Trigonal CaFe2Si2O8 from first principles

The starting structure is that of SrAl2Si2O8 (P-3c1), with Al replaced by Fe, and Sr replaced by Ca.

VASP relaxed the atoms and the lattice in PBE+U, with PBE PAW potentials (O, Si, Ca_pv, Fe_pv), a 520 eV cutoff, Gaussian smearing of 0.05 eV, U = 5.3 eV on Fe d and 5×5×2 k-points along the computed cell's own vectors. r2SCAN was run once at that geometry, with no U, from the same starting spins. The spins are collinear and spin–orbit coupling is left out, so no moment has an orbital part. An atom's moment is the part within a sphere round it, so the atoms' moments needn't add up to the cell's. In a test, such moments on V to Ni lay typically 0.2 to 0.4 μB from measured ordered moments. In a test, a search of spin orders like the one below ended with antiparallel spins for three in four known antiferromagnets, and with parallel ones for seven in eight ferromagnets.

Computing times, on virtual CPUs of a shared Intel Xeon server
Method | k-points | Work | Runs | Total CPU time
PBE+U (VASP) | 5×5×2 | 1 cell of 26 atoms, relaxed | 6 | 1.8 h
r2SCAN (VASP) | 5×5×2 | 1 cell of 26 atoms, fixed geometry | 1 | 70 min
A total includes any relaxation, mostly from another method's geometry, and further runs for band edges, spin states, other properties or references, whose cells and meshes can differ.

The PBE+U formation energy is against the pure elements, each relaxed by the same method but with no U on Fe. It includes the fitted corrections of Wang et al. (2021) that the Materials Project uses: −0.687 eV for each O and −2.256 eV for each Fe. In a test on known compounds, such values lay typically 0.05 eV per atom from measured enthalpies, and over 0.18 in one case of ten. It doesn't show whether the crystal is stable against other compounds.

The crystal is trigonal (P-3c1). Its 26-atom cell in JSON:
{"lattice_angstrom": [[5.2788, 0.0, 0.0], [-2.6394, 4.5716, 0.0], [0.0, 0.0, 15.1756]], "species": ["O", "O", "O", "O", "O", "O", "O", "O", "O", "O", "O", "O", "O", "O", "O", "O", "Si", "Si", "Si", "Si", "Ca", "Ca", "Fe", "Fe", "Fe", "Fe"], "fractional": [[0.3333, 0.6667, 0.7377], [0.6667, 0.3333, 0.7623], [0.6667, 0.3333, 0.2623], [0.3333, 0.6667, 0.2377], [0.9735, 0.6147, 0.906], [0.3853, 0.3588, 0.906], [0.6412, 0.0265, 0.906], [0.0265, 0.3853, 0.094], [0.6147, 0.6412, 0.094], [0.3588, 0.9735, 0.094], [0.9735, 0.3588, 0.406], [0.6412, 0.6147, 0.406], [0.3853, 0.0265, 0.406], [0.0265, 0.6412, 0.594], [0.3588, 0.3853, 0.594], [0.6147, 0.9735, 0.594], [0.6667, 0.3333, 0.8687], [0.3333, 0.6667, 0.1313], [0.6667, 0.3333, 0.3687], [0.3333, 0.6667, 0.6313], [0.0, 0.0, 0.0], [0.0, 0.0, 0.5], [0.3333, 0.6667, 0.8578], [0.6667, 0.3333, 0.1422], [0.3333, 0.6667, 0.3578], [0.6667, 0.3333, 0.6422]]}

Spin moments in μB, in the same order of atoms:
PBE+U: 0.15 −0.15 −0.15 0.15 0.11 0.11 0.11 −0.11 −0.11 −0.11 0.11 0.11 0.11 −0.11 −0.11 −0.11 0.00 0.00 0.00 0.00 0.00 0.00 4.26 −4.26 4.26 −4.26
r2SCAN: 0.20 −0.20 −0.20 0.20 0.14 0.14 0.14 −0.14 −0.14 −0.14 0.14 0.14 0.14 −0.14 −0.14 −0.14 0.00 0.00 0.00 0.00 0.00 0.00 4.07 −4.07 4.07 −4.07

Property | Method and value
Net spin moment of the 26-atom cell | PBE+U gives 0.00 μB, r2SCAN gives 0.00 μB
Formation energy | PBE+U gives −2.710 eV/atom
Volume | PBE+U gives 14.09 Å³ per atom

In PBE+U the state given has antiparallel spins that cancel, and a gap at the computed k-points. Its spins started with sizes of 5 μB on Fe. The crystal was first relaxed from a start with parallel spins, and two other patterns of signs were then tried at that geometry. The lower lay 8 meV per atom of Fe below the first state, so it was relaxed in its turn and is the one given. The first had parallel spins, with a net moment of 20.00 μB for this cell. So small a difference leaves the true order open. The relaxation kept the symmetry of the atoms and their starting spins. Any distortions of under 0.02 Å were then averaged out.